Crystal record: Cs5KP2 (P-6m2)

This crystal was derived from Cs5KBi2 (P-6m2) by replacing Bi by P.

Structure relaxed by r2SCAN in the program VASP. Also run on that structure: the hybrid HSE06 (VASP). Relaxed separately: PBEsol (VASP) and the machine-learned potential SevenNet-0.

Computing times, on virtual CPUs of a shared Intel Xeon server
Method | k-points | One run
r2SCAN (VASP) | 6×6×3 | not given
r2SCAN (GPAW) | 6×6×3 | 2 min on 8 CPUs
PBEsol (VASP) | 6×6×3 | not given
LAK (VASP) | 6×6×3 | not given
HSE06 (VASP) | 4×4×2 | not given
SevenNet-0 | n/a | under 1 s on 1 CPU
One run is the wall time to compute the 8-atom cell from scratch, at fixed geometry with those k-points, plus any analysis of its bands, orbitals and charges, which differs between methods.

The formation energy's elemental references include orthorhombic P. The density of states is a broadened average over interpolated bands, and can be 20% or more from the value at the Fermi level itself.

data_Cs5KP2
_symmetry_space_group_name_H-M 'P-6m2'
_symmetry_Int_Tables_number 187
_cell_length_a 6.036
_cell_length_b 6.036
_cell_length_c 11.223
_cell_angle_alpha 90
_cell_angle_beta 90
_cell_angle_gamma 120
loop_
_atom_site_label
_atom_site_fract_x
_atom_site_fract_y
_atom_site_fract_z
K1 0 0 0.5
Cs1 0 0 0
Cs2 0.3333 0.6667 0.332
Cs3 0.6667 0.3333 0.1672
P1 0.3333 0.6667 0
P2 0.6667 0.3333 0.5

Property | Method and value
Band gap (eV) | r2SCAN gives 0.07, HSE06 gives 0.35, PBEsol gives 0.00
Formation energy (eV/atom) | r2SCAN gives −0.292, PBEsol gives −0.195, SevenNet-0 gives −0.188
Volume per atom (Å³) | r2SCAN gives 44.27, PBEsol gives 41.81, SevenNet-0 gives 44.99
Bulk modulus (GPa) | SevenNet-0 gives 13
Density of states at E_F (states/eV per atom) | PBEsol gives 0.20

BEEF-vdW in the program VASP disagrees on the density of states at E_F, giving 0.39 states/eV per atom.

At 0 K, SevenNet-0 finds a vibration that is very soft or unstable.